Orthorhombic ZrNbO4 from first principles

ZrNbO4 was derived from ZrTiO4 (Pmmm; itself made from TiO2 by substitution) by replacing Ti by Nb.

Method
r2SCAN: meta-GGA DFT (VASP), gave the structure
SevenNet-0: machine-learned potential, relaxed for itself
LDA: plane-wave DFT (Quantum ESPRESSO), at the r2SCAN geometry

Computing times, on virtual CPUs of a shared Intel Xeon server
Method | k-points | One run
r2SCAN (VASP) | 11×5×5 | not given
r2SCAN (GPAW) | 11×5×5 | 6.2 min on 8 CPUs
LDA (Quantum ESPRESSO) | 11×5×5 | not given
r2SCAN+rVV10 (VASP) | 11×5×5 | not given
HSEsol (VASP) | 6×3×3 | not given
SevenNet-0 | n/a | under 1 s on 1 CPU
One run is the wall time to compute the 12-atom cell from scratch, at fixed geometry with those k-points, plus any analysis of its bands, orbitals and charges, which differs between methods.

A machine-learned potential finds that this structure, once disturbed, distorts and gains at least 5 meV per atom. The density of states is a broadened average over interpolated bands, and can be 20% or more from the value at the Fermi level itself.

Structure
Orthorhombic, Pmmm (No. 47), with a = 3.142 Å, b = 6.872 Å, c = 6.887 Å
O 2o (1/2, 0.306, 0), 2r (0, 1/2, 0.295), 2p (1/2, 0.202, 1/2), 2q (0, 0, 0.197)
Nb 1e (0, 1/2, 0), 1h (1/2, 1/2, 1/2)
Zr 1b (1/2, 0, 0), 1c (0, 0, 1/2)

Properties
Property | r2SCAN | SevenNet-0 | LDA
Formation energy (eV/atom) | −3.217 | −2.857 | n/a
Volume per atom (Å³) | 12.39 | 12.83 | n/a
Bulk modulus (GPa) | n/a | 200 | n/a
Density of states within 0.4 eV of E_F (states/eV per atom) | 0.42 | n/a | 0.46

It has no band gap in r2SCAN, and the states at the Fermi level are mainly Nb d.

Stability
At 0 K, SevenNet-0 finds a vibration that is very soft or unstable.